Orthorhombic ZrNbRu2Co2 from first principles

This crystal was built from TiNbRu2Co2 (Imm2; itself made from NbCo2 by substitution) by replacing Ti by Zr.

We optimised the atoms and lattice with plane-wave r2SCAN in our DFT code, keeping the symmetry. We then ran the hybrid HSE06 (our DFT code) on the result. For comparison we relaxed it with PBEsol (our DFT code) and the machine-learned potential PET-OMat-S.

Computing times, on virtual CPUs of a shared AMD EPYC server
Method | k-points | One run
r2SCAN (our DFT code) | 11×11×11 | 2.4 min on 1 CPU
r2SCAN (GPAW) | 11×11×11 | not given
PBEsol (our DFT code) | 11×11×11 | 1.7 min on 1 CPU
OFR2 (VASP) | 11×11×11 | not given
r2SCAN+rVV10 (our DFT code) | 11×11×11 | 1.7 min on 1 CPU
HSE06 (our DFT code) | 9×9×9 | 93 s on 8 CPUs
PET-OMat-S | n/a | under 1 s on 1 CPU
One run is the wall time to compute the 6-atom cell from scratch, at fixed geometry with those k-points, plus any analysis of its bands, orbitals and charges, which differs between methods.

The properties listed below are for a state with no moment on Co. HSE06 tends to make a metal's bands too wide and its moments too large, so a GGA is often nearer to measurement. The density of states is a broadened average over interpolated bands, and can be 20% or more from the value at the Fermi level itself.

{"space_group": "Imm2 (No. 44)", "abc_angstrom": [4.877, 5.033, 7.042], "angles": [90, 90, 90], "sites": [["Zr", "2b", 0, 0.5, 0.2457], ["Co", "4c", 0.251, 0, 0.3776], ["Nb", "2a", 0, 0, 0.9988], ["Ru", "4d", 0, 0.2508, 0.6251]]}

Method | Formation energy (eV/atom) | Volume per atom (Å³) | Density of states at E_F (states/eV per atom) | Highest phonon at Γ (cm⁻¹)
r2SCAN | −0.141 | 14.40 | 1.11 | n/a
HSE06 | n/a | n/a | 0.83 | n/a
PBEsol | −0.229 | 14.17 | 1.15 | 320
PET-OMat-S | −0.211 | 14.67 | n/a | 305

It has no band gap in r2SCAN, and the states at the Fermi level are mainly Co d and Ru d. It has none in HSE06 either.

At 0 K, PBEsol finds it unstable, with imaginary vibration at the zone centre (down to 78i cm⁻¹).